Relaxed structures from a DFT study of F on O's site in MgAl2O4 (Fd-3m)

They can include metastable forms and reference structures, such as a clean host or a free molecule. Learned potentials proposed many of the starting structures, and made any amorphous part.

A periodic cell (Al24FMg12O47, charge +1), relaxed in r2SCAN:
84
Lattice="-8.0847 -4.0424 4.0424 -4.0424 4.0424 8.0847 -4.0424 8.0847 -4.0424" pbc="T T T"
Al -4.044 6.044 -2.023
Al -6.066 8.076 -2.015
O -5.952 6.157 -1.914
O -9.988 3.918 -0.108
O -4.139 6.161 -0.115
O -5.944 7.962 -0.102
Al -2.026 2.018 0.004
Al -8.08 4.03 0.005
Al -6.043 6.053 -0.012
O -3.926 1.902 0.123
O -6.174 4.151 0.123
O -7.975 5.952 0.138
Mg -11.199 4.969 0.927
Mg -7.066 0.999 1.014
Mg -7.078 9.079 1.01
O -3.925 0.101 1.919
O -10.224 1.895 1.902
O -2.119 1.902 1.921
O -7.979 4.169 1.923
O -6.122 5.951 1.916
Al -4.029 2.009 2.032
Al -6.04 4.024 2.024
Al -7.955 6.052 2.021
O -8.195 -0.115 2.131
O -5.951 2.123 2.132
O -12.234 3.918 2.138
O -4.141 3.917 2.137
F -10.058 6.108 2.068
O -8.238 7.922 2.111
Mg -5.044 -1.015 3.034
Mg -9.096 3.014 3.03
Mg -5.014 7.075 3.046
O -8.196 -1.907 3.93
O -9.995 -0.115 3.932
O -4.156 2.122 3.944
O -5.951 3.936 3.928
O -8.238 6.144 3.888
O -10.014 7.922 3.888
Al -8.086 -0.002 4.04
Al -6.064 2.031 4.029
Al -12.121 4.03 4.046
Al -4.034 4.036 4.048
Al -8.086 8.075 4.04
O -10.203 4.169 4.147
O -6.189 8.17 4.137
O -7.987 9.979 4.139
O -6.164 0.097 4.178
O -7.97 1.903 4.156
O -11.988 5.952 4.151
Al -10.105 6.052 4.17
Mg -7.077 5.048 5.049
Mg -11.116 9.079 5.047
Mg -11.112 0.999 5.06
O -7.989 8.17 5.937
O -7.948 0.097 5.962
O -6.174 1.949 5.952
O -12.003 4.151 5.952
O -3.923 4.151 5.962
O -10.21 5.95 6.003
Al -6.065 0.118 6.06
Al -8.098 2.031 6.062
Al -10.102 4.023 6.086
Al -12.138 6.054 6.083
Al -14.141 8.077 6.06
Al -6.064 8.07 6.063
O -9.994 2.123 6.175
O -8.198 3.936 6.175
O -14.04 6.157 6.174
O -5.955 6.166 6.171
O -12.228 7.962 6.182
Mg -9.092 -1.014 7.082
Mg -5.051 3.049 7.075
Mg -9.08 7.075 7.112
O -8.183 2.123 7.97
O -9.99 3.917 7.985
O -12.241 6.161 7.987
Al -10.094 2.009 8.097
Al -8.078 4.036 8.092
Al -14.149 6.044 8.082
O -10.207 0.101 8.201
O -12.003 1.902 8.2
O -6.164 4.151 8.203
O -10.205 1.902 10.007
Al -12.122 2.018 10.1

A periodic cell (Al24FMg12O47, charge -1), relaxed in r2SCAN:
84
Lattice="-8.0847 -4.0424 4.0424 -4.0424 4.0424 8.0847 -4.0424 8.0847 -4.0424" pbc="T T T"
Al -4.039 6.088 -2.037
Al -6.038 8.094 -2.02
O -5.947 6.186 -1.921
O -9.997 3.953 -0.111
O -4.148 6.17 -0.115
O -5.951 7.968 -0.101
Al -2.027 2.031 -0.017
Al -8.049 4.019 -0.002
Al -6.042 6.055 -0.013
O -3.92 1.909 0.119
O -6.109 4.165 0.058
O -7.953 5.926 0.105
Mg -7.069 1.047 1.044
Mg -11.102 5.212 1.028
Mg -7.069 9.09 1.023
O -3.911 0.102 1.936
O -10.224 1.926 1.902
O -2.113 1.918 1.91
O -7.785 4.043 1.863
O -6.142 5.95 1.901
Al -4.009 2.015 2.038
Al -5.978 4.036 1.985
Al -8.061 6.017 2
O -8.229 -0.092 2.096
O -5.884 2.141 2.111
O -4.096 3.942 2.136
O -12.236 3.953 2.131
O -8.181 7.944 2.125
F -9.767 4.963 2.33
Mg -9.135 3.147 2.988
Mg -5.065 -1.005 3.078
Mg -5.07 7.064 3.064
O -8.237 -1.882 3.888
O -10.03 -0.093 3.896
O -4.132 2.137 3.943
O -5.916 3.949 3.929
O -8.23 6.139 3.899
Al -8.123 0.06 4.004
O -6.23 0.201 4.043
Al -6.076 2.055 4.026
O -10 7.954 3.954
Al -8.112 8.09 4.014
O -8.008 1.995 4.116
Al -12.129 4.021 4.077
Al -4.014 4.039 4.053
Al -10.133 6.029 4.064
O -6.198 8.202 4.143
O -7.988 10.003 4.138
O -12.028 5.929 4.179
O -10.262 4.058 4.328
Mg -7.089 5.033 5.036
Mg -11.082 1.046 5.056
Mg -11.108 9.095 5.061
O -8.09 0.207 5.896
O -6.19 1.895 5.937
O -7.981 8.202 5.928
Al -6.139 -0.095 5.996
Al -8.101 2.058 6.048
O -12.066 4.164 6.014
O -3.934 4.159 5.958
O -10.228 5.953 5.984
Al -6.086 8.097 6.04
Al -10.141 4.04 6.142
Al -12.142 6.056 6.084
O -5.982 6.176 6.143
Al -14.146 8.094 6.088
O -10.016 2.146 6.237
O -8.198 3.951 6.207
O -14.05 6.185 6.18
O -12.229 7.969 6.177
Mg -9.048 -1.005 7.06
Mg -5.069 3.026 7.057
Mg -9.061 7.063 7.055
O -8.185 2.139 7.992
O -9.99 3.944 8.027
O -12.243 6.168 7.976
Al -10.09 2.018 8.115
Al -8.075 4.041 8.111
Al -14.164 6.088 8.086
O -10.189 0.104 8.215
O -12.007 1.91 8.206
O -6.168 4.158 8.192
O -10.216 1.92 10.012
Al -12.142 2.031 10.098

A periodic cell (Al24FMg12O47, atomic moments summing to 0.4 μB), relaxed in r2SCAN:
84
Lattice="-8.0847 -4.0424 4.0424 -4.0424 4.0424 8.0847 -4.0424 8.0847 -4.0424" pbc="T T T"
Al -4.047 6.063 -2.035
Al -6.053 8.085 -2.018
O -5.952 6.166 -1.922
O -9.997 3.931 -0.103
O -4.146 6.165 -0.118
O -5.947 7.964 -0.104
Al -2.028 2.029 -0.007
Al -8.066 4.024 0.003
Al -6.046 6.053 -0.017
O -3.92 1.906 0.125
O -6.141 4.156 0.093
O -7.963 5.932 0.133
Mg -7.068 1.024 1.03
Mg -11.155 5.094 0.97
Mg -7.087 9.071 1.018
O -3.918 0.102 1.933
O -10.231 1.914 1.895
O -2.115 1.911 1.917
O -7.877 4.102 1.905
O -6.125 5.95 1.909
Al -4.017 2.014 2.038
Al -6.007 4.029 2.002
Al -7.979 6.013 2.034
O -8.22 -0.098 2.106
O -5.916 2.145 2.109
O -12.229 3.931 2.129
O -4.115 3.932 2.134
O -8.244 7.899 2.102
F -9.819 5.483 2.308
Mg -9.122 3.078 3.003
Mg -5.062 -1.009 3.072
Mg -5.038 7.068 3.06
O -8.23 -1.894 3.896
O -10.021 -0.098 3.906
O -4.143 2.134 3.944
O -5.927 3.95 3.925
O -8.189 6.153 3.937
O -10.024 7.898 3.882
Al -8.11 0.034 4.016
Al -6.075 2.065 4.011
Al -4.018 4.038 4.048
Al -8.103 8.068 4.024
O -6.209 0.203 4.064
O -7.996 1.968 4.13
Al -12.123 4.024 4.061
Al -10.092 6.013 4.148
O -6.197 8.19 4.133
O -7.999 9.978 4.127
O -10.221 4.101 4.25
O -11.993 5.932 4.163
Mg -11.108 9.071 5.04
Mg -11.097 1.024 5.058
Mg -7.067 5.029 5.059
O -8.061 0.202 5.917
O -6.186 1.928 5.939
O -7.993 8.19 5.929
Al -6.136 0.048 5.99
O -12.034 4.156 5.985
O -3.928 4.155 5.96
O -10.216 5.95 6.001
Al -6.08 8.084 6.046
Al -8.115 2.065 6.051
Al -10.124 4.029 6.119
Al -12.142 6.053 6.08
Al -14.145 8.085 6.073
O -10.017 2.145 6.211
O -8.201 3.95 6.199
O -14.048 6.166 6.174
O -5.971 6.177 6.156
O -12.23 7.964 6.179
Mg -9.054 -1.009 7.064
Mg -5.062 3.041 7.064
Mg -9.066 7.069 7.088
O -8.182 2.134 7.984
O -9.992 3.932 8.011
O -12.244 6.164 7.979
Al -10.088 2.014 8.109
Al -8.078 4.038 8.109
Al -14.161 6.063 8.079
O -10.193 0.101 8.208
O -12.001 1.906 8.206
O -6.166 4.155 8.199
O -10.209 1.91 10.011
Al -12.133 2.029 10.098

A periodic cell (Al52FMg26O103, charge +1), relaxed in r2SCAN:
182
Lattice="12.1271 4.0424 0 4.0424 0 12.1271 0 -12.1271 4.0424" pbc="T T T"
Mg 9.104 1.011 1.01
O 1.914 -2.125 1.909
O 10 -2.129 1.913
O 4.15 0.137 1.918
O 12.238 0.11 1.907
Al 2.023 -4.037 2.016
Al 8.09 -2.023 2.023
Al 6.088 -0.015 2.018
Al 12.128 2.014 2.024
O 3.932 -4.152 2.131
O 6.173 -1.909 2.128
O 7.984 -0.112 2.13
O 10.22 2.136 2.134
Mg 7.072 -5.052 3.032
Mg 3.036 -1.01 3.034
Mg 11.117 -1.007 3.032
O 6.173 -8.2 3.936
O 3.925 -5.953 3.936
O 12.02 -5.937 3.936
O 2.13 -4.142 3.927
O 10.22 -4.145 3.94
O 7.973 -1.908 3.932
O 6.174 -0.103 3.924
O 12.025 2.138 3.936
Al 8.091 -8.082 4.039
Al 10.099 -6.055 4.043
Al 2.019 -6.038 4.027
Al 4.045 -4.036 4.039
Al 12.125 -4.032 4.041
Al 6.066 -2.019 4.043
Al 8.091 0.001 4.043
Al 10.111 2.022 4.047
O 4.151 -10.205 4.177
O 1.921 -7.974 4.178
O 10.01 -7.968 4.154
O 8.196 -6.171 4.152
O 5.953 -3.93 4.151
O 4.155 -2.124 4.152
O 12.242 -2.127 4.158
O 1.922 0.137 4.151
O 10.001 0.113 4.155
O 8.203 1.911 4.155
Mg 0.93 -11.198 4.968
Mg 5.046 -7.079 5.047
Mg 5.047 1.006 5.045
Mg 9.087 -3.03 5.054
Mg 13.138 1.012 5.056
O 8.203 -7.969 5.949
O 4.154 -3.923 5.949
O 6.002 -10.211 5.956
O 10.001 -6.169 5.956
O 1.914 -6.124 5.957
O 12.262 -3.933 5.963
O 5.956 -2.126 5.953
O 8.193 0.112 5.953
O 9.996 1.916 5.956
F 2.064 -10.059 6.106
Al 4.173 -10.109 6.058
O 3.885 -8.242 6.15
Al 10.104 -8.082 6.068
Al 2.016 -7.953 6.059
Al 8.083 -6.06 6.062
Al 6.063 -4.04 6.061
Al 4.048 -2.016 6.064
Al 12.109 -1.997 6.063
Al 10.102 0.006 6.066
Al 8.083 2.022 6.062
Al 14.147 4.029 6.089
O 12.022 -8.191 6.187
O 6.164 -5.961 6.169
O 7.971 -4.154 6.175
O 2.132 -1.908 6.175
O 10.213 -1.912 6.172
O 3.928 -0.102 6.176
O 12.013 -0.102 6.175
Mg 7.11 -9.084 7.083
Mg 3.042 -5.016 7.084
Mg 11.114 -5.046 7.08
Mg 7.076 -1.009 7.075
O 3.884 -10.019 7.926
O 2.107 -8.242 7.927
O 10.221 -8.187 7.979
O 7.967 -5.96 7.973
O 6.164 -4.158 7.973
O 3.933 -1.908 7.976
O 12.018 -1.912 7.97
O 10.213 -0.111 7.975
Al 4.038 -8.087 8.081
Al 12.126 -8.085 8.093
Al 6.058 -6.067 8.075
Al 8.078 -4.044 8.087
Al 10.101 -2.021 8.087
Al 4.045 0 8.093
Al 12.123 0.005 8.087
Al 14.148 2.021 8.091
Al 2.017 -10.109 8.216
O 5.933 -7.993 8.175
O 4.133 -6.193 8.176
O 12.263 -6.163 8.194
O 9.993 -3.933 8.197
O 8.191 -2.132 8.197
O 5.956 0.112 8.196
O 14.034 0.115 8.197
O 12.236 1.915 8.194
Mg 9.092 -7.072 9.097
Mg 5.057 -3.026 9.097
Mg 13.131 -3.037 9.09
Mg 9.095 1.014 9.088
O 4.132 -7.992 9.975
O 12.242 -7.969 9.998
O 5.938 -6.187 9.981
O 14.042 -6.169 10.045
O 8.19 -3.935 9.996
O 9.996 -2.132 9.997
O 4.158 0.114 10.01
O 12.234 0.111 9.996
O 14.037 1.909 9.996
Al 6.057 -8.092 10.1
Al 4.033 -6.066 10.1
Al 12.11 -6.064 10.13
Al 10.102 -4.041 10.108
Al 8.088 -2.022 10.106
Al 6.072 0.001 10.099
Al 14.145 -0.002 10.105
Al 12.13 2.023 10.101
O 6.164 -9.998 10.207
O 7.966 -8.194 10.208
O 10.215 -5.955 10.215
O 3.932 -4.156 10.207
O 12.02 -4.158 10.216
O 6.178 -1.907 10.218
O 14.254 -1.918 10.207
O 7.982 -0.104 10.22
O 10.215 2.131 10.215
Mg 11.114 -9.092 11.119
Mg 7.064 -5.062 11.106
Mg 11.117 -1.012 11.116
Mg 15.152 3.024 11.109
Mg 3.042 -9.084 11.153
O 7.971 -9.994 12.013
O 6.164 -8.195 12.01
O 14.259 -8.196 12.029
O 3.932 -5.959 12.008
O 12.012 -5.954 12.026
O 10.215 -4.153 12.016
O 7.981 -1.906 12.022
O 6.189 -0.108 12.018
O 14.261 -0.111 12.013
O 12.027 2.132 12.013
Al 6.065 -10.105 12.127
Al 8.08 -8.083 12.122
Al 10.099 -6.062 12.132
Al 4.043 -4.044 12.121
Al 12.125 -4.04 12.133
Al 6.07 -2.028 12.124
Al 14.146 -2.02 12.127
Al 8.094 -0.002 12.123
Al 10.13 2.02 12.11
O 4.157 -10.217 12.247
O 9.991 -7.973 12.236
O 8.188 -6.173 12.234
O 5.954 -3.933 12.232
O 14.036 -3.928 12.245
O 4.156 -2.124 12.238
O 12.237 -2.13 12.238
O 9.999 0.116 12.241
Mg 5.053 -7.07 13.134
Mg 13.138 -7.069 13.146
Mg 9.097 -3.036 13.137
O 5.958 -10.213 14.045
O 8.192 -7.973 14.036
O 9.992 -6.173 14.041
O 12.237 -3.931 14.043
Al 4.045 -10.099 14.147
Al 10.105 -8.082 14.145
Al 8.084 -6.061 14.146
Al 14.148 -4.036 14.153
O 3.939 -8.188 14.264
O 12.016 -8.193 14.26
O 6.171 -5.952 14.258
O 14.263 -5.947 14.262
Mg 7.079 -9.089 15.158

A periodic cell (Al52FMg26O103, charge -1), relaxed in r2SCAN:
182
Lattice="12.1271 4.0424 0 4.0424 0 12.1271 0 -12.1271 4.0424" pbc="T T T"
Mg 9.099 1.021 0.993
O 1.908 -2.108 1.905
O 9.998 -2.128 1.895
O 4.337 -0.014 1.852
O 12.228 0.136 1.895
Al 2.017 -4.007 2.01
Al 8.103 -2.031 2.023
Al 6.133 -0.019 1.985
Al 12.124 2.054 2.009
O 3.932 -4.129 2.126
O 6.227 -1.935 2.125
O 8.009 -0.113 2.128
O 10.202 2.142 2.121
Mg 7.063 -5.037 3.025
Mg 11.093 -0.972 3.006
Mg 3.007 -0.91 3.007
O 6.165 -8.192 3.93
O 3.921 -5.929 3.928
O 11.978 -5.934 3.893
O 2.123 -4.123 3.926
O 10.185 -4.138 3.897
O 7.987 -1.908 3.939
O 6.195 -0.106 3.928
O 11.985 2.123 3.931
Al 8.077 -8.073 4.036
O 1.857 -7.885 4.046
Al 1.996 -6.03 4.029
Al 10.094 -6.05 4.025
Al 4.031 -4.013 4.032
Al 12.095 -4 4.011
Al 6.061 -2.008 4.033
Al 8.086 0.001 4.049
Al 10.087 2.028 4.035
O 4.172 -10.251 4.143
O 9.982 -7.961 4.141
O 8.182 -6.164 4.141
O 5.945 -3.916 4.147
O 4.141 -2.097 4.141
O 12.207 -2.068 4.124
O 8.182 1.919 4.15
O 9.984 0.125 4.155
O 1.849 -0.003 4.328
Mg 5.033 -7.07 5.046
Mg 5.045 0.996 5.046
Mg 1.032 -10.975 5.076
Mg 9.106 -3.027 5.059
Mg 13.137 1.039 5.051
O 5.982 -10.225 5.936
O 8.19 -7.965 5.946
O 1.891 -6.188 5.937
O 9.986 -6.159 5.944
O 4.141 -3.921 5.947
O 12.125 -3.842 5.901
O 5.947 -2.123 5.95
Al 4.057 -10.158 6.039
Al 1.951 -8.186 5.999
Al 12.113 -1.991 6.041
O 8.183 0.124 5.959
O 9.978 1.921 5.956
Al 10.109 -8.069 6.057
Al 8.079 -6.058 6.053
Al 6.052 -4.035 6.055
Al 4.031 -2.01 6.06
Al 10.096 0.018 6.069
O 3.955 -8.225 6.171
O 11.996 -8.175 6.173
O 6.164 -5.947 6.161
O 7.966 -4.149 6.163
O 2.125 -1.935 6.222
O 10.191 -1.871 6.173
O 3.927 -0.106 6.196
O 12.013 -0.085 6.175
F 2.353 -11.246 6.374
Mg 11.159 -5.062 7.047
Mg 7.068 -9.087 7.063
Mg 3.014 -5.066 7.051
Mg 7.068 -1.007 7.072
O 3.893 -10.042 7.939
O 2.13 -8.22 8.003
O 10.196 -8.195 7.978
O 7.964 -5.957 7.964
O 6.169 -4.153 7.964
O 3.939 -1.908 7.984
O 12.01 -1.899 7.971
O 10.212 -0.096 7.981
Al 1.989 -10.15 8.099
Al 4.016 -8.095 8.058
Al 12.109 -8.11 8.122
Al 6.051 -6.066 8.072
Al 8.085 -4.048 8.069
Al 10.104 -2.02 8.07
Al 4.048 0.001 8.091
Al 12.126 0.005 8.083
Al 14.157 2.01 8.102
O 5.943 -7.981 8.19
O 4.143 -6.173 8.183
O 12.219 -6.206 8.221
O 10 -3.942 8.176
O 8.191 -2.136 8.181
O 5.958 0.12 8.197
O 14.041 0.103 8.198
O 12.237 1.913 8.204
Mg 9.084 -7.069 9.095
Mg 5.055 -3.034 9.091
Mg 13.132 -3.035 9.083
Mg 9.087 1.021 9.097
O 4.148 -7.98 9.984
O 5.947 -6.17 9.987
O 14.015 -6.182 10.026
O 8.186 -3.938 9.976
O 9.991 -2.139 9.976
O 4.151 0.12 9.989
O 12.244 0.116 9.99
O 14.043 1.913 10.004
Al 8.07 -10.097 10.103
Al 6.051 -8.083 10.098
O 12.177 -7.971 10.062
Al 4.036 -6.066 10.094
Al 12.107 -6.073 10.125
Al 10.096 -4.044 10.093
Al 8.076 -2.025 10.088
Al 6.065 0.014 10.114
Al 14.15 0 10.102
Al 12.127 2.03 10.103
O 6.159 -9.995 10.21
O 7.962 -8.187 10.217
Al 14.112 -8.103 10.171
O 10.192 -5.947 10.222
O 3.932 -4.153 10.208
O 12.004 -4.153 10.209
O 6.169 -1.905 10.201
O 14.252 -1.91 10.208
O 7.982 -0.117 10.201
O 10.216 2.144 10.203
Mg 3.026 -9.092 11.108
Mg 7.063 -5.043 11.113
Mg 11.136 -1.031 11.079
Mg 15.16 3.056 11.116
Mg 11.08 -9.108 11.151
O 7.965 -9.986 12.016
O 6.159 -8.187 12.012
O 14.255 -8.201 12.047
O 3.932 -5.95 12.007
O 11.993 -5.942 12.027
O 10.199 -4.139 12.012
O 7.977 -1.924 11.985
O 6.175 -0.094 11.999
O 14.258 -0.109 12.009
O 12.026 2.146 12.005
Al 6.055 -10.099 12.128
Al 8.065 -8.076 12.137
Al 10.085 -6.051 12.131
Al 4.043 -4.031 12.118
Al 12.114 -4.035 12.118
Al 6.056 -1.99 12.121
Al 14.149 -2.021 12.116
Al 8.123 -0.03 12.113
Al 10.122 2.014 12.114
O 4.147 -10.211 12.232
O 9.97 -7.965 12.248
O 8.177 -6.165 12.24
O 5.948 -3.909 12.223
O 14.028 -3.929 12.218
O 4.144 -2.119 12.224
O 12.241 -2.131 12.226
O 10.063 0.117 12.179
Mg 5.053 -7.059 13.144
Mg 13.117 -7.068 13.131
Mg 9.095 -3.004 13.142
O 5.95 -10.202 14.034
O 9.979 -6.163 14.041
O 12.235 -3.935 14.024
Al 4.031 -10.095 14.139
O 8.171 -7.971 14.053
Al 14.137 -4.044 14.125
O 3.904 -8.18 14.225
Al 10.086 -8.076 14.153
Al 8.066 -6.048 14.153
O 6.165 -5.904 14.233
O 14.238 -5.949 14.233
O 12.004 -8.184 14.253
Mg 7.048 -9.1 15.206

A periodic cell (Al24FMg12O47, charge +1), relaxed in HSE06:
84
Lattice="-8.0847 -4.0424 4.0424 -4.0424 4.0424 8.0847 -4.0424 8.0847 -4.0424" pbc="T T T"
Al -4.044 6.044 -2.023
Al -6.066 8.076 -2.015
O -5.952 6.157 -1.914
O -9.988 3.918 -0.108
O -4.139 6.161 -0.115
O -5.944 7.962 -0.102
Al -2.026 2.018 0.004
Al -8.08 4.03 0.005
Al -6.043 6.053 -0.012
O -3.926 1.902 0.123
O -6.174 4.151 0.123
O -7.975 5.952 0.138
Mg -11.199 4.969 0.927
Mg -7.066 0.999 1.014
Mg -7.078 9.079 1.01
O -3.925 0.101 1.919
O -10.224 1.895 1.902
O -2.119 1.902 1.921
O -7.979 4.169 1.923
O -6.122 5.951 1.916
Al -4.029 2.009 2.032
Al -6.04 4.024 2.024
Al -7.955 6.052 2.021
O -8.195 -0.115 2.131
O -5.951 2.123 2.132
O -12.234 3.918 2.138
O -4.141 3.917 2.137
F -10.058 6.108 2.068
O -8.238 7.922 2.111
Mg -5.044 -1.015 3.034
Mg -9.096 3.014 3.03
Mg -5.014 7.075 3.046
O -8.196 -1.907 3.93
O -9.995 -0.115 3.932
O -4.156 2.122 3.944
O -5.951 3.936 3.928
O -8.238 6.144 3.888
O -10.014 7.922 3.888
Al -8.086 -0.002 4.04
Al -6.064 2.031 4.029
Al -12.121 4.03 4.046
Al -4.034 4.036 4.048
Al -8.086 8.075 4.04
O -10.203 4.169 4.147
O -6.189 8.17 4.137
O -7.987 9.979 4.139
O -6.164 0.097 4.178
O -7.97 1.903 4.156
O -11.988 5.952 4.151
Al -10.105 6.052 4.17
Mg -7.077 5.048 5.049
Mg -11.116 9.079 5.047
Mg -11.112 0.999 5.06
O -7.989 8.17 5.937
O -7.948 0.097 5.962
O -6.174 1.949 5.952
O -12.003 4.151 5.952
O -3.923 4.151 5.962
O -10.21 5.95 6.003
Al -6.065 0.118 6.06
Al -8.098 2.031 6.062
Al -10.102 4.023 6.086
Al -12.138 6.054 6.083
Al -14.141 8.077 6.06
Al -6.064 8.07 6.063
O -9.994 2.123 6.175
O -8.198 3.936 6.175
O -14.04 6.157 6.174
O -5.955 6.166 6.171
O -12.228 7.962 6.182
Mg -9.092 -1.014 7.082
Mg -5.051 3.049 7.075
Mg -9.08 7.075 7.112
O -8.183 2.123 7.97
O -9.99 3.917 7.985
O -12.241 6.161 7.987
Al -10.094 2.009 8.097
Al -8.078 4.036 8.092
Al -14.149 6.044 8.082
O -10.207 0.101 8.201
O -12.003 1.902 8.2
O -6.164 4.151 8.203
O -10.205 1.902 10.007
Al -12.122 2.018 10.1

A periodic cell (Al24FMg12O47, charge -1), relaxed in HSE06:
84
Lattice="-8.0847 -4.0424 4.0424 -4.0424 4.0424 8.0847 -4.0424 8.0847 -4.0424" pbc="T T T"
Al -4.04 6.086 -2.036
Al -6.042 8.093 -2.019
O -5.945 6.186 -1.919
O -9.993 3.948 -0.117
O -4.151 6.171 -0.115
O -5.95 7.967 -0.101
Al -2.026 2.03 -0.015
Al -8.046 4.018 -0.003
Al -6.043 6.056 -0.013
O -3.917 1.91 0.119
O -6.107 4.166 0.06
O -7.952 5.924 0.11
Mg -7.071 1.045 1.044
Mg -11.097 5.21 1.034
Mg -7.069 9.09 1.022
O -3.912 0.104 1.935
O -10.226 1.926 1.9
O -2.116 1.917 1.911
O -7.783 4.046 1.859
O -6.143 5.948 1.901
Al -4.011 2.016 2.036
Al -5.981 4.034 1.987
Al -8.06 6.018 2.001
O -8.23 -0.094 2.098
O -5.884 2.142 2.111
O -12.243 3.948 2.135
O -4.1 3.942 2.136
O -8.176 7.945 2.127
F -9.765 4.953 2.333
Mg -9.135 3.148 2.989
Mg -5.068 -1.005 3.081
Mg -5.07 7.064 3.064
O -8.239 -1.883 3.887
O -10.028 -0.094 3.895
O -4.131 2.14 3.941
O -5.916 3.947 3.931
O -8.231 6.139 3.898
Al -8.121 0.059 4.005
O -6.232 0.208 4.039
Al -6.075 2.055 4.026
O -9.999 7.955 3.959
Al -8.113 8.09 4.014
O -8.007 1.995 4.118
Al -12.13 4.021 4.079
Al -4.015 4.041 4.052
Al -10.133 6.029 4.063
O -6.199 8.201 4.144
O -7.987 10.003 4.139
O -12.025 5.927 4.18
O -10.267 4.059 4.331
Mg -7.087 5.033 5.037
Mg -11.081 1.044 5.055
Mg -11.108 9.095 5.061
O -8.095 0.214 5.894
O -6.192 1.902 5.935
O -7.981 8.201 5.928
Al -6.142 -0.093 5.994
Al -8.102 2.058 6.049
O -12.065 4.165 6.017
O -3.932 4.159 5.956
O -10.228 5.952 5.982
Al -6.086 8.099 6.039
Al -10.139 4.039 6.138
Al -12.142 6.056 6.083
O -5.981 6.178 6.145
Al -14.145 8.093 6.085
O -10.017 2.148 6.236
O -8.196 3.95 6.208
O -14.048 6.185 6.181
O -12.229 7.969 6.178
Mg -9.045 -1.005 7.057
Mg -5.068 3.027 7.058
Mg -9.061 7.064 7.054
O -8.187 2.143 7.993
O -9.991 3.945 8.023
O -12.242 6.169 7.974
Al -10.091 2.019 8.113
Al -8.075 4.042 8.11
Al -14.164 6.086 8.086
O -10.191 0.106 8.213
O -12.007 1.91 8.208
O -6.17 4.158 8.193
O -10.215 1.918 10.009
Al -12.141 2.031 10.1

A periodic cell (Al24FMg12O47, net moment 1 μB), relaxed in HSE06:
84
Lattice="-8.0847 -4.0424 4.0424 -4.0424 4.0424 8.0847 -4.0424 8.0847 -4.0424" pbc="T T T"
Al -4.047 6.063 -2.035
Al -6.053 8.087 -2.02
O -5.952 6.169 -1.923
O -9.995 3.931 -0.105
O -4.145 6.166 -0.119
O -5.949 7.963 -0.105
Al -2.029 2.029 -0.009
Al -8.064 4.023 0.001
Al -6.043 6.053 -0.018
O -3.92 1.904 0.123
O -6.143 4.158 0.089
O -7.963 5.932 0.135
Mg -7.067 1.025 1.031
Mg -11.157 5.096 0.969
Mg -7.088 9.073 1.018
O -3.917 0.102 1.934
O -10.233 1.915 1.893
O -2.113 1.911 1.914
O -7.87 4.098 1.901
O -6.121 5.947 1.908
Al -4.015 2.014 2.034
Al -6.003 4.026 1.998
Al -7.972 6.006 2.035
O -8.223 -0.098 2.104
O -5.912 2.144 2.113
O -12.231 3.931 2.131
O -4.114 3.931 2.137
O -8.241 7.888 2.102
F -9.815 5.478 2.312
Mg -9.125 3.083 3.001
Mg -5.061 -1.01 3.07
Mg -5.037 7.069 3.06
O -8.231 -1.884 3.896
O -10.022 -0.099 3.903
O -4.145 2.134 3.94
O -5.926 3.943 3.923
O -8.19 6.155 3.936
O -10.024 7.888 3.884
Al -8.116 0.047 4.01
Al -6.078 2.058 4.014
Al -4.015 4.038 4.049
Al -8.103 8.07 4.022
O -6.213 0.195 4.072
O -7.998 1.977 4.128
Al -12.125 4.023 4.062
O -6.198 8.191 4.131
O -7.998 9.978 4.128
O -11.991 5.931 4.164
Al -10.091 6.006 4.154
O -10.225 4.098 4.257
Mg -11.108 9.072 5.038
Mg -11.095 1.025 5.059
Mg -7.067 5.027 5.058
O -8.054 0.194 5.913
O -6.185 1.944 5.941
O -7.995 8.191 5.927
Al -6.128 0.073 5.997
Al -8.112 2.058 6.048
O -12.037 4.159 5.983
O -3.927 4.157 5.958
O -10.218 5.946 6.004
Al -6.082 8.084 6.044
Al -10.128 4.025 6.124
Al -12.144 6.053 6.083
Al -14.146 8.087 6.073
O -10.013 2.143 6.214
O -8.202 3.943 6.2
O -14.049 6.169 6.174
O -5.971 6.177 6.155
O -12.231 7.963 6.178
Mg -9.056 -1.01 7.065
Mg -5.058 3.046 7.068
Mg -9.066 7.069 7.089
O -8.186 2.134 7.981
O -9.989 3.931 8.013
O -12.245 6.167 7.981
Al -10.092 2.014 8.111
Al -8.077 4.037 8.111
Al -14.162 6.063 8.078
O -10.192 0.103 8.209
O -12.003 1.904 8.206
O -6.168 4.157 8.199
O -10.212 1.911 10.013
Al -12.136 2.029 10.097
